Relaxed structures: TiWCP

Films of TiWCP with (11-20) faces were cut to different thicknesses. Each has the bulk's composition, and bare surfaces. The in-plane lattice was held at the bulk's, and all atoms relaxed.

The (11-20) surface of TiWCP (R3m), 4.7 Å film, relaxed in PBEsol:
12
Lattice="6.1293 0.0016 0 -1.6031 5.1848 0 0 0 16.1341" pbc="T T F"
P 1.368 5.155 6.232
C -0.76 2.52 6.575
Ti 3.783 3.964 6.568
W 0.896 1.281 6.779
Ti 4.331 1.29 8.067
P 2.27 2.785 8.067
W 0.036 3.806 8.067
C 4.477 5.174 8.067
W 0.896 1.281 9.355
C -0.76 2.52 9.559
Ti 3.783 3.964 9.566
P 1.368 5.155 9.902

The (11-20) surface of TiWCP (R3m), 6.3 Å film, relaxed in PBEsol:
16
Lattice="6.1293 0.0016 0 -1.6031 5.1848 0 0 0 17.7012" pbc="T T F"
P 1.316 5.152 6.225
C -0.734 2.547 6.614
Ti 3.788 3.89 6.575
W 0.88 1.277 6.803
Ti 4.44 1.33 8.03
P 2.266 2.726 7.976
W 0.079 3.873 8.148
C 4.466 5.136 8.059
W 0.881 1.28 9.553
C 5.267 2.543 9.642
P 3.068 0.133 9.726
Ti 3.639 3.922 9.672
W 0.079 3.87 10.898
Ti 4.589 1.298 11.126
C -1.536 5.139 11.087
P 2.117 2.56 11.476

The (11-20) surface of TiWCP (R3m), 7.8 Å film, relaxed in PBEsol:
20
Lattice="6.1293 0.0016 0 -1.6031 5.1848 0 0 0 19.2683" pbc="T T F"
P 1.372 5.119 6.255
C -0.708 2.49 6.547
Ti 3.812 3.929 6.586
W 0.94 1.283 6.809
Ti 4.375 1.338 7.991
C 6.11 0.059 8.08
P 2.218 2.775 8.109
W 0 3.784 8.056
W 0.772 1.322 9.634
C 5.222 2.512 9.634
Ti 3.808 4.023 9.634
P 1.49 5.047 9.634
C 6.11 0.059 11.188
P 2.218 2.775 11.159
W 0 3.784 11.213
Ti 4.375 1.338 11.278
W 0.94 1.283 12.46
C -0.708 2.49 12.721
Ti 3.812 3.929 12.682
P 1.372 5.119 13.013

The (11-20) surface of TiWCP (R3m), 9.4 Å film, relaxed in PBEsol:
24
Lattice="6.1293 0.0016 0 -1.6031 5.1848 0 0 0 20.8354" pbc="T T F"
P 1.377 5.167 6.2
C -0.731 2.497 6.555
Ti 3.741 3.876 6.585
W 0.906 1.265 6.795
Ti 4.377 1.307 7.953
W 0.026 3.801 8.006
C 4.483 5.185 8.034
P 2.227 2.731 8.142
W 0.82 1.281 9.562
C -0.799 2.612 9.621
Ti 3.807 4.037 9.636
P 1.454 5.136 9.693
P 2.256 2.544 11.143
C 0.003 0.02 11.215
Ti 4.608 1.444 11.2
W 0.019 3.873 11.273
P 3.029 0.138 12.693
W 0.827 1.208 12.829
C 5.285 2.592 12.802
Ti 3.575 3.9 12.882
W 0.104 3.858 14.041
Ti 4.543 1.284 14.251
C -1.533 5.09 14.28
P 2.179 2.575 14.635
